Relaxed structures: PdPtCo2O4

Biaxial strain was applied to PdPtCo2O4 in the (010) plane. Positive strain is tensile. Indices refer to the conventional cell of the ordered crystal (P2/m). On the hexagonal axes of the simpler crystal in which Pd and Pt aren't told apart, (010) is of the type {11-20}. The atoms and the rest of the lattice relaxed, so that the only stress is the imposed one.

PdPtCo2O4 (P2/m), +0.75% biaxial strain in the (010) plane, relaxed in PBE (VASP):
{"group": "P2/m", "cell": {"a": 4.995, "b": 2.835, "c": 6.232, "beta": 105.53}, "sites": [["Co", "1f", 0, 0.5, 0.5], ["Co", "1g", 0.5, 0, 0.5], ["O", "2m", 0.1146, 0, 0.3388], ["O", "2n", 0.3873, 0.5, 0.6644], ["Pd", "1a", 0, 0, 0], ["Pt", "1e", 0.5, 0.5, 0]]}

PdPtCo2O4 (P2/m), +1.5% biaxial strain in the (010) plane, relaxed in PBE (VASP):
{"group": "P2/m", "cell": {"a": 5.032, "b": 2.819, "c": 6.278, "beta": 105.53}, "sites": [["Co", "1f", 0, 0.5, 0.5], ["Co", "1g", 0.5, 0, 0.5], ["O", "2m", 0.1155, 0, 0.3389], ["O", "2n", 0.3866, 0.5, 0.6648], ["Pd", "1a", 0, 0, 0], ["Pt", "1e", 0.5, 0.5, 0]]}

PdPtCo2O4 (P2/m), +2.25% biaxial strain in the (010) plane, relaxed in PBE (VASP):
{"group": "P2/m", "cell": {"a": 5.069, "b": 2.804, "c": 6.324, "beta": 105.53}, "sites": [["Co", "1f", 0, 0.5, 0.5], ["Co", "1g", 0.5, 0, 0.5], ["O", "2m", 0.1164, 0, 0.3391], ["O", "2n", 0.386, 0.5, 0.6653], ["Pd", "1a", 0, 0, 0], ["Pt", "1e", 0.5, 0.5, 0]]}

PdPtCo2O4 (P2/m), +2.25% biaxial strain in the (010) plane, other dimensions held, relaxed in PBE (VASP):
{"group": "P2/m", "cell": {"a": 5.069, "b": 2.852, "c": 6.324, "beta": 105.53}, "sites": [["Co", "1f", 0, 0.5, 0.5], ["Co", "1g", 0.5, 0, 0.5], ["O", "2m", 0.1155, 0, 0.3401], ["O", "2n", 0.3872, 0.5, 0.6645], ["Pd", "1a", 0, 0, 0], ["Pt", "1e", 0.5, 0.5, 0]]}
